Relaxed structures: Ir3Pt

Films of Ir3Pt with (11-20) faces were cut to different thicknesses. Each has the bulk's composition, and bare surfaces. Indices refer to the conventional cell of the ordered crystal (R-3m). On the cubic axes of the simpler crystal in which Ir and Pt aren't told apart, (11-20) is of the type {110}. The in-plane lattice was held at the bulk's, and all atoms relaxed.

Ir3Pt (R-3m), relaxed in r2SCAN:
{"group": "R-3m", "cell": {"a": 2.738, "c": 26.755}, "sites": [["Ir", "3a", 0, 0, 0], ["Ir", "6c", 0, 0, 0.252], ["Pt", "3b", 0, 0, 0.5]]}

The (11-20) surface of Ir3Pt (R-3m), 4.1 Å film, relaxed in r2SCAN:
12
Lattice="9.0615 0.0003 0 -0.8268 4.6675 0 0 0 15.7274" pbc="T T F"
Pt 4.53 0 6.506
Ir 1.996 1.205 6.63
Ir -0.414 2.334 6.63
Ir 6.238 3.462 6.63
Ir -0.001 0 7.864
Ir 6.602 1.119 7.864
Pt 4.117 2.334 7.864
Ir 1.631 3.548 7.864
Ir 1.996 1.205 9.097
Ir -0.414 2.334 9.097
Ir 6.238 3.462 9.097
Pt 4.53 0 9.222

The (11-20) surface of Ir3Pt (R-3m), 4.1 Å film, relaxed in PBEsol:
12
Lattice="9.0217 -0.0009 0 -0.8237 4.6493 0 0 0 15.7274" pbc="T T F"
Pt 4.51 -0.001 6.518
Ir 1.984 1.201 6.627
Ir -0.413 2.324 6.622
Ir 6.212 3.448 6.627
Ir -0.001 0 7.864
Ir 6.577 1.118 7.864
Pt 4.098 2.324 7.864
Ir 1.619 3.53 7.864
Ir 1.984 1.2 9.101
Ir -0.413 2.324 9.106
Ir 6.212 3.448 9.101
Pt 4.51 -0.001 9.21

The (11-20) surface of Ir3Pt (R-3m), 5.5 Å film, relaxed in r2SCAN:
16
Lattice="9.0615 0.0003 0 -0.8268 4.6675 0 0 0 17.0905" pbc="T T F"
Pt 4.53 0 6.52
Ir 1.993 1.236 6.72
Ir 8.647 2.334 6.721
Ir 6.239 3.431 6.72
Ir 9.061 0 7.647
Ir 6.616 1.093 7.652
Pt 4.116 2.334 7.724
Ir 1.616 3.574 7.652
Pt 4.53 0 9.366
Ir 2.03 1.24 9.438
Ir 8.647 2.334 9.443
Ir 6.203 3.427 9.438
Ir 9.061 0 10.369
Ir 6.653 1.098 10.37
Ir 1.58 3.57 10.37
Pt 4.116 2.334 10.571

The (11-20) surface of Ir3Pt (R-3m), 5.5 Å film, relaxed in PBEsol:
16
Lattice="9.0217 -0.0009 0 -0.8237 4.6493 0 0 0 17.0905" pbc="T T F"
Pt 4.51 -0.001 6.534
Ir 1.989 1.222 6.722
Ir 8.609 2.324 6.718
Ir 6.207 3.426 6.722
Ir 9.021 -0.001 7.689
Ir 6.587 1.095 7.681
Pt 4.098 2.324 7.739
Ir 1.609 3.553 7.681
Pt 4.51 -0.001 9.351
Ir 2.021 1.228 9.409
Ir 8.609 2.324 9.402
Ir 6.175 3.42 9.409
Ir 9.021 -0.001 10.373
Ir 6.619 1.102 10.369
Ir 1.577 3.546 10.369
Pt 4.098 2.324 10.556

The (11-20) surface of Ir3Pt (R-3m), 6.8 Å film, relaxed in r2SCAN:
20
Lattice="9.0615 0.0003 0 -0.8268 4.6675 0 0 0 18.4536" pbc="T T F"
Pt 4.53 0 6.528
Ir 1.986 1.198 6.654
Ir 8.647 2.334 6.652
Ir 6.247 3.469 6.654
Pt 4.116 2.334 7.715
Ir 9.06 0 7.782
Ir 6.629 1.143 7.797
Ir 1.603 3.524 7.797
Pt 4.53 0 9.227
Ir 2.021 1.173 9.227
Ir 8.647 2.334 9.227
Ir 6.211 3.494 9.227
Ir 9.06 0 10.672
Ir 6.629 1.143 10.657
Pt 4.116 2.334 10.738
Ir 1.603 3.524 10.657
Ir 1.986 1.198 11.8
Ir 8.647 2.334 11.802
Ir 6.247 3.469 11.8
Pt 4.53 0 11.926

The (11-20) surface of Ir3Pt (R-3m), 6.8 Å film, relaxed in PBEsol:
20
Lattice="9.0217 -0.0009 0 -0.8237 4.6493 0 0 0 18.4536" pbc="T T F"
Pt 4.51 -0.001 6.54
Ir 1.981 1.186 6.659
Ir 8.609 2.324 6.658
Ir 6.215 3.462 6.659
Pt 4.098 2.324 7.733
Ir 9.021 -0.001 7.805
Ir 6.595 1.141 7.81
Ir 1.601 3.507 7.81
Pt 4.51 -0.001 9.227
Ir 2.018 1.17 9.227
Ir 8.609 2.324 9.227
Ir 6.178 3.478 9.227
Ir 9.021 -0.001 10.649
Ir 6.595 1.141 10.644
Ir 1.601 3.507 10.644
Pt 4.098 2.324 10.721
Ir 1.981 1.186 11.794
Ir 8.609 2.324 11.796
Ir 6.215 3.462 11.794
Pt 4.51 -0.001 11.913

The (11-20) surface of Ir3Pt (R-3m), 8.2 Å film, relaxed in r2SCAN:
24
Lattice="9.0615 0.0003 0 -0.8268 4.6675 0 0 0 19.8167" pbc="T T F"
Pt 4.529 0 6.501
Ir 1.968 1.196 6.661
Ir 8.647 2.334 6.676
Ir 6.264 3.471 6.661
Pt 4.116 2.334 7.695
Ir 9.06 0 7.835
Ir 6.614 1.14 7.849
Ir 1.618 3.527 7.849
Pt 4.529 0 9.233
Ir 2.023 1.165 9.245
Ir 8.647 2.334 9.246
Ir 6.209 3.502 9.245
Ir 9.06 0 10.57
Ir 6.622 1.168 10.572
Pt 4.116 2.334 10.584
Ir 1.61 3.499 10.572
Ir 2.032 1.194 11.968
Ir 8.647 2.334 11.982
Ir 6.2 3.473 11.968
Pt 4.529 0 12.121
Ir 9.06 0 13.141
Ir 6.677 1.137 13.156
Ir 1.555 3.53 13.156
Pt 4.116 2.334 13.315

The (11-20) surface of Ir3Pt (R-3m), 8.2 Å film, relaxed in PBEsol:
24
Lattice="9.0217 -0.0009 0 -0.8237 4.6493 0 0 0 19.8167" pbc="T T F"
Pt 4.51 -0.001 6.527
Ir 1.966 1.187 6.668
Ir 8.609 2.323 6.682
Ir 6.229 3.46 6.668
Pt 4.098 2.324 7.724
Ir 9.02 -0.001 7.848
Ir 6.584 1.137 7.852
Ir 1.611 3.511 7.852
Pt 4.51 -0.001 9.24
Ir 2.016 1.162 9.251
Ir 8.609 2.323 9.254
Ir 6.179 3.486 9.251
Ir 9.02 -0.001 10.563
Ir 6.591 1.162 10.566
Pt 4.098 2.324 10.577
Ir 1.604 3.486 10.566
Ir 2.023 1.186 11.964
Ir 8.609 2.323 11.969
Ir 6.173 3.462 11.964
Pt 4.51 -0.001 12.093
Ir 9.02 -0.001 13.135
Ir 6.641 1.136 13.149
Ir 1.554 3.512 13.149
Pt 4.098 2.324 13.29
